Relaxed structures: Pt3Ni4Ge4

In Pt3Ni4Ge4, one Pt atom in 9 (14-fold site) was replaced by Fe or Pd. All runs used one cell of 33 atoms, in which the atoms and the lattice relaxed.

Pt3Ni4Ge4 (P3m1), relaxed in r2SCAN+rVV10:
{"group": "P3m1", "cell": {"a": 3.949, "c": 11.382}, "sites": [["Ge", "1b", "1/3", "2/3", 0.0151], ["Ge", "1b", "1/3", "2/3", 0.475], ["Ge", "1c", "2/3", "1/3", 0.2185], ["Ge", "1c", "2/3", "1/3", 0.7079], ["Ni", "1a", 0, 0, 0.1425], ["Ni", "1a", 0, 0, 0.6215], ["Ni", "1b", "1/3", "2/3", 0.2441], ["Ni", "1c", "2/3", "1/3", 0.5054], ["Pt", "1a", 0, 0, 0.3726], ["Pt", "1a", 0, 0, 0.9221], ["Pt", "1b", "1/3", "2/3", 0.7753]]}

Fe substituting for Pt (14-fold site) in Pt3Ni4Ge4 (P3m1), 1 in 9, spin-polarized, relaxed in r2SCAN:
{"group": "P31m", "cell": {"a": 6.843, "c": 11.414}, "sites": [["Fe", "1a", 0, 0, 0.6332], ["Ge", "3c", 0, 0.3267, 0.7715], ["Ge", "3c", 0, 0.3302, 0.2941], ["Ge", "3c", 0, 0.6669, 0.9821], ["Ge", "3c", 0, 0.684, 0.5305], ["Ni", "1a", 0, 0, 0.3968], ["Ni", "1a", 0, 0, 0.853], ["Ni", "2b", "1/3", "2/3", 0.3736], ["Ni", "2b", "1/3", "2/3", 0.8586], ["Ni", "3c", 0, 0.3497, 0.4958], ["Ni", "3c", 0, 0.6611, 0.7576], ["Pt", "1a", 0, 0, 0.076], ["Pt", "2b", "1/3", "2/3", 0.0775], ["Pt", "2b", "1/3", "2/3", 0.6276], ["Pt", "3c", 0, 0.6657, 0.2238]]}

Fe substituting for Pt (14-fold site) in Pt3Ni4Ge4 (P3m1), 1 in 9, spin-polarized, relaxed in PBEsol:
{"group": "P31m", "cell": {"a": 6.856, "c": 11.16}, "sites": [["Fe", "1a", 0, 0, 0.6301], ["Ge", "3c", 0, 0.3255, 0.7657], ["Ge", "3c", 0, 0.3336, 0.2929], ["Ge", "3c", 0, 0.6658, 0.9823], ["Ge", "3c", 0, 0.6863, 0.5264], ["Ni", "1a", 0, 0, 0.3926], ["Ni", "1a", 0, 0, 0.8525], ["Ni", "2b", "1/3", "2/3", 0.3756], ["Ni", "2b", "1/3", "2/3", 0.86], ["Ni", "3c", 0, 0.3495, 0.5], ["Ni", "3c", 0, 0.661, 0.7572], ["Pt", "1a", 0, 0, 0.0784], ["Pt", "2b", "1/3", "2/3", 0.0827], ["Pt", "2b", "1/3", "2/3", 0.6275], ["Pt", "3c", 0, 0.6687, 0.2271]]}

Fe substituting for Pt (14-fold site) in Pt3Ni4Ge4 (P3m1), 1 in 9, spin-polarized, relaxed in r2SCAN+rVV10:
{"group": "P31m", "cell": {"a": 6.835, "c": 11.299}, "sites": [["Fe", "1a", 0, 0, 0.6323], ["Ge", "3c", 0, 0.3263, 0.7699], ["Ge", "3c", 0, 0.331, 0.2934], ["Ge", "3c", 0, 0.6667, 0.982], ["Ge", "3c", 0, 0.6836, 0.5283], ["Ni", "1a", 0, 0, 0.3951], ["Ni", "1a", 0, 0, 0.8532], ["Ni", "2b", "1/3", "2/3", 0.3746], ["Ni", "2b", "1/3", "2/3", 0.8592], ["Ni", "3c", 0, 0.3488, 0.497], ["Ni", "3c", 0, 0.6608, 0.7578], ["Pt", "1a", 0, 0, 0.0773], ["Pt", "2b", "1/3", "2/3", 0.0792], ["Pt", "2b", "1/3", "2/3", 0.6278], ["Pt", "3c", 0, 0.6663, 0.2251]]}

Pd substituting for Pt (14-fold site) in Pt3Ni4Ge4 (P3m1), 1 in 9, relaxed in r2SCAN:
{"group": "P31m", "cell": {"a": 6.847, "c": 11.486}, "sites": [["Ge", "3c", 0, 0.331, 0.7815], ["Ge", "3c", 0, 0.3328, 0.2928], ["Ge", "3c", 0, 0.6674, 0.9849], ["Ge", "3c", 0, 0.6677, 0.5269], ["Ni", "1a", 0, 0, 0.3791], ["Ni", "1a", 0, 0, 0.8587], ["Ni", "2b", "1/3", "2/3", 0.3779], ["Ni", "2b", "1/3", "2/3", 0.857], ["Ni", "3c", 0, 0.3344, 0.4935], ["Ni", "3c", 0, 0.6646, 0.7563], ["Pd", "1a", 0, 0, 0.6277], ["Pt", "1a", 0, 0, 0.0781], ["Pt", "2b", "1/3", "2/3", 0.0763], ["Pt", "2b", "1/3", "2/3", 0.6274], ["Pt", "3c", 0, 0.6661, 0.2239]]}

Pd substituting for Pt (14-fold site) in Pt3Ni4Ge4 (P3m1), 1 in 9, relaxed in PBEsol:
{"group": "P31m", "cell": {"a": 6.871, "c": 11.204}, "sites": [["Ge", "3c", 0, 0.3309, 0.7764], ["Ge", "3c", 0, 0.3328, 0.2912], ["Ge", "3c", 0, 0.6673, 0.9847], ["Ge", "3c", 0, 0.6684, 0.5189], ["Ni", "1a", 0, 0, 0.3793], ["Ni", "1a", 0, 0, 0.8597], ["Ni", "2b", "1/3", "2/3", 0.3783], ["Ni", "2b", "1/3", "2/3", 0.8586], ["Ni", "3c", 0, 0.3349, 0.4978], ["Ni", "3c", 0, 0.6645, 0.7567], ["Pd", "1a", 0, 0, 0.6274], ["Pt", "1a", 0, 0, 0.0828], ["Pt", "2b", "1/3", "2/3", 0.0813], ["Pt", "2b", "1/3", "2/3", 0.6272], ["Pt", "3c", 0, 0.6661, 0.2276]]}

Pd substituting for Pt (14-fold site) in Pt3Ni4Ge4 (P3m1), 1 in 9, relaxed in r2SCAN+rVV10:
{"group": "P31m", "cell": {"a": 6.835, "c": 11.38}, "sites": [["Ge", "3c", 0, 0.3311, 0.7799], ["Ge", "3c", 0, 0.3328, 0.2923], ["Ge", "3c", 0, 0.6674, 0.9844], ["Ge", "3c", 0, 0.6679, 0.5243], ["Ni", "1a", 0, 0, 0.3797], ["Ni", "1a", 0, 0, 0.8592], ["Ni", "2b", "1/3", "2/3", 0.3785], ["Ni", "2b", "1/3", "2/3", 0.8576], ["Ni", "3c", 0, 0.3345, 0.4946], ["Ni", "3c", 0, 0.6647, 0.7565], ["Pd", "1a", 0, 0, 0.6279], ["Pt", "1a", 0, 0, 0.0795], ["Pt", "2b", "1/3", "2/3", 0.0778], ["Pt", "2b", "1/3", "2/3", 0.6276], ["Pt", "3c", 0, 0.666, 0.2249]]}
